Ru2PdSi (Fm-3m)

This crystal was derived from Ru2GeSi (Fm-3m; itself made from RuSi by substitution) by replacing Ge by Pd.

The geometry is from PBEsol (420 eV cutoff) under symmetry constraints. Values from the machine-learned potential MACE-MPA-0 follow a separate relaxation.

Computing times, on virtual CPUs of a shared Intel Xeon (Granite Rapids) server
Method | k-points | One run
PBEsol | 11×11×11 | 13 s on 1 CPU
MACE-MPA-0 | n/a | under 1 s on 1 CPU
One run is the wall time to compute the 4-atom cell from scratch, at fixed geometry with those k-points, plus any analysis of its bands, orbitals and charges, which differs between methods.

The plasma energy is the unscreened one, from the bands' slopes on the Fermi surface, which was sampled on a fine grid of its own, and not on the k-mesh. It is not the plasmon's energy, which is shifted by transitions between bands. Among metals that have been measured, Drude fits to optical data mostly come within 10% of such values for simple and noble metals. They are up to about 40% lower for transition metals and their compounds, and lower still for strongly correlated ones. The product ρλ of resistivity and mean free path follows from the Fermi surface alone, which was sampled on a fine grid of its own, and not on the k-mesh. It assumes one mean free path λ for all electrons, and gives neither ρ nor λ by itself. The smaller it is, the less resistivity a thin film's or wire's surfaces add. As a guide to real films it is rough: among metals that have been measured, fits to resistivity against thickness match it for some, and are larger for most, at times tenfold.

The crystal is cubic (Fm-3m). Its primitive cell in extended XYZ format, in Å:
4
Lattice="0 2.9855 2.9855 2.9855 0 2.9855 2.9855 2.9855 0" pbc="T T T"
Si 0 0 0
Pd 2.986 2.986 2.986
Ru 1.493 1.493 1.493
Ru 4.478 4.478 4.478

At 0 K, PBEsol finds an imaginary vibration in a supercell of 108 atoms, which may only come from too few k-points.

Property | Method and value
Formation energy (eV/atom) | PBEsol gives −0.134, MACE-MPA-0 gives −0.091
Volume per atom (Å³) | PBEsol gives 13.31, MACE-MPA-0 gives 13.68
Drude plasma energy (mean over directions), in eV | PBEsol gives 5.27
Resistivity times mean free path, ρλ (mean over directions), in 10⁻¹⁶ Ω m² | PBEsol gives 6.26

It has no band gap in PBEsol, and the states at the Fermi level are mainly Ru d and Pd d.